Relaxed structures: Co4Pt5Ni4

In Co4Pt5Ni4, a fraction x of the Pt atoms was replaced by Pd. Every composition used one cell of 13 atoms with 5 of these sites, and the atoms and the lattice relaxed.

Co4Pt5Ni4 (I4/m), spin-polarized, relaxed in PBEsol (VASP):
{"group": "I4/m", "cell": {"a": 9.385, "c": 3.655}, "sites": [["Co", "8h", 0.1603, 0.2347, 0], ["Ni", "8h", 0.0723, 0.6125, 0], ["Pt", "2a", 0, 0, 0], ["Pt", "8h", 0.0385, 0.7942, 0.5]]}
